Relaxed structures: Pt8Al2Si

In Pt8Al2Si, one Pt atom in 24 (10-fold site) was replaced by Cu or Ag. All runs used one cell of 33 atoms, in which the atoms and the lattice relaxed.

Pt8Al2Si (P-1), relaxed in r2SCAN:
{"group": "P-1", "cell": {"a": 3.958, "b": 5.44, "c": 8.307, "alpha": 105.91, "beta": 103.78, "gamma": 90.01}, "sites": [["Al", "2i", 0.3189, 0.2738, 0.6378], ["Pt", "2i", 0.1059, 0.4186, 0.2118], ["Pt", "2i", 0.1448, 0.9603, 0.2894], ["Pt", "2i", 0.2808, 0.6984, 0.5617], ["Pt", "2i", 0.4787, 0.2447, 0.9575], ["Si", "1a", 0, 0, 0]]}

Pt8Al2Si (P-1), relaxed in PBEsol:
{"group": "P-1", "cell": {"a": 3.966, "b": 5.415, "c": 8.225, "alpha": 73.91, "beta": 76.06, "gamma": 90.0}, "sites": [["Al", "2i", 0.3178, 0.2701, 0.3645], ["Pt", "2i", 0.1059, 0.4217, 0.7884], ["Pt", "2i", 0.145, 0.9615, 0.7097], ["Pt", "2i", 0.2825, 0.6978, 0.4352], ["Pt", "2i", 0.4788, 0.2447, 0.0426], ["Si", "1a", 0, 0, 0]]}

Pt8Al2Si (P-1), relaxed in HSE06:
{"group": "P-1", "cell": {"a": 3.978, "b": 5.428, "c": 8.212, "alpha": 105.8, "beta": 104.01, "gamma": 90.01}, "sites": [["Al", "2i", 0.3183, 0.2729, 0.6366], ["Pt", "2i", 0.1049, 0.4196, 0.2099], ["Pt", "2i", 0.1454, 0.9602, 0.2904], ["Pt", "2i", 0.2819, 0.698, 0.564], ["Pt", "2i", 0.4787, 0.243, 0.9575], ["Si", "1a", 0, 0, 0]]}

Cu substituting for Pt (10-fold site) in Pt8Al2Si (P-1), 1 in 24, relaxed in r2SCAN:
33
Lattice="1.5115 3.9779 -5.2191 -7.988 -1.9891 0.0241 -1.5109 7.9545 5.2182" pbc="T T T"
Pt -3.487 3.981 -3.621
Cu -5.421 1.975 -2.98
Pt -1.063 3.962 -2.191
Pt -1.05 7.939 -2.189
Pt -3.104 1.991 -1.597
Pt -3.031 5.972 -1.573
Al -4.665 4.006 -1.377
Al -4.683 7.962 -1.421
Pt -7.251 -0.006 -1.273
Al -4.652 -0.036 -1.338
Pt -7.272 3.977 -1.264
Pt -7.288 7.959 -1.273
Pt -5.594 1.994 -0.218
Pt -5.613 5.985 -0.189
Pt -5.639 9.918 -0.136
Si -7.98 1.975 0.005
Si -0.008 7.967 0
Pt -2.381 0.01 0.215
Pt -2.374 3.957 0.211
Pt -2.388 7.964 0.221
Pt -0.622 1.93 1.274
Pt -0.71 5.964 1.254
Pt -0.648 10.005 1.267
Al -3.29 1.98 1.445
Al -3.305 5.966 1.437
Al -3.318 9.953 1.431
Pt -4.95 3.984 1.579
Pt -4.998 7.946 1.627
Pt -6.939 1.996 2.193
Pt -6.951 5.97 2.213
Pt -2.581 7.989 3.017
Pt -4.543 5.957 3.661
Si -1.511 7.956 5.178

Cu substituting for Pt (10-fold site) in Pt8Al2Si (P-1), 1 in 24, relaxed in PBEsol:
33
Lattice="1.5188 3.9916 -5.1966 -7.8933 -1.9961 0.0624 -1.5182 7.9827 5.1963" pbc="T T T"
Pt -3.46 3.993 -3.588
Cu -5.34 1.982 -2.93
Pt -1.045 3.974 -2.182
Pt -1.028 7.972 -2.184
Pt -3.038 1.995 -1.573
Pt -2.958 5.987 -1.545
Al -4.606 4.014 -1.35
Al -4.6 7.988 -1.368
Al -4.592 -0.029 -1.316
Pt -7.171 -0.007 -1.223
Pt -7.196 3.991 -1.214
Pt -7.195 7.989 -1.227
Pt -5.52 2.002 -0.188
Pt -5.538 6 -0.161
Pt -5.552 9.959 -0.118
Si -7.887 1.982 0.048
Si -0.009 7.996 0.001
Pt -2.354 0.012 0.228
Pt -2.356 3.965 0.222
Pt -2.371 7.997 0.23
Pt -0.607 1.939 1.278
Pt -0.712 5.986 1.251
Pt -0.632 10.035 1.269
Al -3.264 1.985 1.443
Al -3.289 5.988 1.423
Al -3.286 9.99 1.433
Pt -4.926 3.995 1.595
Pt -4.975 7.978 1.633
Pt -6.867 2.016 2.229
Pt -6.877 5.978 2.246
Pt -2.565 8.014 3.004
Pt -4.474 5.989 3.659
Si -1.512 7.982 5.167

Cu substituting for Pt (10-fold site) in Pt8Al2Si (P-1), 1 in 24, relaxed in HSE06:
33
Lattice="1.4949 3.9988 -5.2203 -7.8804 -1.9995 0.0298 -1.4942 7.9955 5.2189" pbc="T T T"
Pt -3.467 3.997 -3.61
Cu -5.38 1.983 -2.947
Pt -1.032 3.983 -2.195
Pt -1.016 7.975 -2.196
Pt -3.039 2 -1.591
Pt -2.972 5.999 -1.571
Al -4.589 4.027 -1.359
Al -4.607 8.003 -1.411
Pt -7.15 -0.002 -1.266
Al -4.576 -0.036 -1.329
Pt -7.171 3.993 -1.254
Pt -7.191 8 -1.269
Pt -5.503 2.003 -0.195
Pt -5.533 6.016 -0.183
Pt -5.552 9.97 -0.14
Si -7.867 1.986 0.008
Si -0.011 8.008 -0.004
Pt -2.356 0.011 0.221
Pt -2.344 3.971 0.217
Pt -2.372 8.011 0.219
Pt -0.707 5.998 1.235
Pt -0.628 10.061 1.247
Pt -0.594 1.933 1.258
Al -3.274 5.997 1.43
Al -3.277 10.009 1.436
Al -3.244 1.988 1.455
Pt -4.903 4.007 1.589
Pt -4.959 7.99 1.632
Pt -6.876 2.016 2.21
Pt -6.884 5.994 2.222
Pt -2.536 8.034 3.004
Pt -4.463 5.994 3.657
Si -1.496 7.995 5.157

Ag substituting for Pt (10-fold site) in Pt8Al2Si (P-1), 1 in 24, relaxed in r2SCAN:
33
Lattice="1.4592 3.9593 -5.2408 -8.0333 -1.9811 -0.0706 -1.4565 7.9162 5.2396" pbc="T T T"
Pt -3.509 3.957 -3.652
Ag -5.613 1.97 -3.005
Pt -1.038 3.956 -2.243
Pt -1.038 7.877 -2.246
Pt -3.081 5.959 -1.651
Pt -3.098 1.988 -1.616
Al -4.743 7.923 -1.504
Pt -7.264 -0.003 -1.384
Pt -7.271 3.958 -1.373
Al -4.648 3.995 -1.35
Pt -7.334 7.91 -1.383
Al -4.644 -0.045 -1.337
Pt -5.617 1.976 -0.195
Pt -5.659 5.973 -0.226
Pt -5.684 9.859 -0.2
Si -8.006 1.976 -0.103
Si -0.006 7.914 -0.011
Pt -2.394 -0.003 0.163
Pt -2.368 3.982 0.155
Pt -2.395 7.896 0.153
Pt -0.709 1.966 1.228
Pt -0.73 9.91 1.227
Pt -0.686 5.937 1.256
Al -3.314 1.982 1.383
Al -3.289 5.938 1.427
Al -3.356 9.893 1.377
Pt -4.944 3.986 1.549
Pt -4.971 7.891 1.601
Pt -7.001 1.944 2.167
Pt -6.995 5.979 2.163
Pt -2.524 7.957 2.965
Pt -4.533 5.906 3.628
Si -1.485 7.92 5.129

Ag substituting for Pt (10-fold site) in Pt8Al2Si (P-1), 1 in 24, relaxed in PBEsol:
33
Lattice="1.4613 3.9662 -5.2123 -7.9512 -1.9839 -0.0437 -1.46 7.9314 5.2119" pbc="T T T"
Pt -3.485 3.965 -3.62
Ag -5.547 1.973 -2.962
Pt -1.023 3.962 -2.236
Pt -1.018 7.9 -2.242
Pt -3.04 1.988 -1.596
Pt -3.023 5.961 -1.626
Al -4.665 7.938 -1.441
Pt -7.197 -0.002 -1.347
Al -4.594 -0.036 -1.322
Pt -7.204 3.967 -1.338
Al -4.601 3.995 -1.335
Pt -7.249 7.925 -1.346
Pt -5.557 1.982 -0.174
Pt -5.593 5.975 -0.201
Pt -5.614 9.887 -0.181
Si -7.927 1.983 -0.071
Si -0.006 7.928 -0.01
Pt -2.368 -0.002 0.171
Pt -2.351 3.982 0.161
Pt -2.38 7.918 0.154
Pt -0.696 1.973 1.229
Pt -0.721 9.923 1.228
Pt -0.693 5.951 1.252
Al -3.291 1.984 1.375
Al -3.284 5.949 1.396
Al -3.331 9.914 1.371
Pt -4.926 3.987 1.565
Pt -4.948 7.912 1.601
Pt -6.941 1.964 2.192
Pt -6.934 5.978 2.189
Pt -2.501 7.965 2.944
Pt -4.472 5.931 3.614
Si -1.481 7.933 5.114

Ag substituting for Pt (10-fold site) in Pt8Al2Si (P-1), 1 in 24, relaxed in HSE06:
33
Lattice="1.4476 3.9768 -5.2388 -7.9363 -1.9894 -0.0612 -1.4453 7.9506 5.2373" pbc="T T T"
Pt -3.485 3.973 -3.644
Ag -5.558 1.976 -2.987
Pt -1.011 3.974 -2.241
Pt -1.007 7.912 -2.248
Pt -3.039 1.995 -1.607
Pt -3.027 5.977 -1.643
Al -4.663 7.957 -1.478
Pt -7.181 -0.002 -1.366
Pt -7.185 3.974 -1.354
Pt -7.241 7.943 -1.369
Al -4.58 -0.044 -1.336
Al -4.586 4.01 -1.347
Pt -5.54 1.984 -0.185
Pt -5.584 5.994 -0.22
Pt -5.607 9.906 -0.201
Si -7.908 1.988 -0.092
Si -0.009 7.949 -0.013
Pt -2.369 -0.002 0.174
Pt -2.345 3.993 0.164
Pt -2.381 7.937 0.154
Pt -0.684 1.972 1.216
Pt -0.688 5.968 1.241
Pt -0.713 9.953 1.212
Al -3.274 1.989 1.396
Al -3.272 5.963 1.412
Al -3.32 9.94 1.386
Pt -4.907 3.999 1.561
Pt -4.935 7.931 1.604
Pt -6.942 1.971 2.18
Pt -6.932 5.993 2.174
Pt -2.483 7.988 2.955
Pt -4.46 5.942 3.625
Si -1.473 7.951 5.113
